Crystal record: Zr3Ru2Ir (P4/mmm)

This crystal was built from Hf3Ru2Ir (P4/mmm) by replacing Hf by Zr.

r2SCAN: meta-GGA DFT (our DFT code), gave the structure
HSE06: hybrid DFT (our DFT code), relaxed for itself
PBEsol: plane-wave DFT (our DFT code), relaxed for itself
SevenNet-0: machine-learned potential, relaxed for itself

Computing times, on virtual CPUs of a shared AMD EPYC server
Method | k-points | One run
r2SCAN (our DFT code) | 12×12×4 | 53 s on 1 CPU
r2SCAN (VASP) | 12×12×4 | not given
PBEsol (our DFT code) | 12×12×4 | 34 s on 1 CPU
v2-sregTM (VASP) | 12×12×4 | not given
r2SCAN+rVV10 (VASP) | 12×12×4 | not given
HSE12s (our DFT code) | 11×11×4 | 41 s on 6 CPUs
HSE06 (our DFT code) | 11×11×4 | 83 s on 6 CPUs
SevenNet-0 | n/a | under 1 s on 1 CPU
PBEsol+DMFT (w2dynamics) | 12×12×4 | not given
One run is the wall time to compute the 6-atom cell from scratch, at fixed geometry with those k-points, plus any analysis of its bands, orbitals and charges, which differs between methods. DMFT's k-points and times are for primitive cells, which can have fewer atoms, and one run covers its bands and all the iterations of its loop.

HSE06 tends to make a metal's bands too wide and its moments too large, so a GGA is often nearer to measurement. The density of states is a broadened average over interpolated bands, and can be 20% or more from the value at the Fermi level itself.

The crystal is tetragonal (P4/mmm). Its primitive cell in extended XYZ format, in Å:
6
Lattice="3.2901 0 0 0 3.2901 0 0 0 9.6859" pbc="T T T"
Ru 1.645 1.645 1.622
Ru 1.645 1.645 8.064
Zr 0 0 0
Zr 0 0 3.219
Zr 0 0 6.466
Ir 1.645 1.645 4.843

At 0 K, PBEsol finds no imaginary vibration at the zone centre.

Property | r2SCAN | HSE06 | PBEsol | SevenNet-0
Formation energy (eV/atom) | −0.772 | −0.895 | −0.682 | −0.680
Volume per atom (Å³) | 17.47 | 17.31 | 17.05 | 17.87
Bulk modulus (GPa) | n/a | n/a | 203 | 185
Density of states within 0.4 eV of E_F (states/eV per atom) | 0.59 | 0.41 | 0.62 | n/a
Shear modulus (GPa) | n/a | n/a | 69 | 20
Debye temperature from elasticity (K) | n/a | n/a | 327 | 182

It has no band gap in r2SCAN, and the states at the Fermi level are mainly Zr d and Ru d. It has none in HSE12s or HSE06 either. Dynamical mean-field theory (PBEsol+DMFT in w2dynamics; U = 4.7 eV and J = 0.62 eV on Ru d) describes the paramagnet at 600 K. Such results depend on U and J. The paramagnet is a Fermi liquid. It has a mass enhancement of 1.1 and no large unscreened d moment.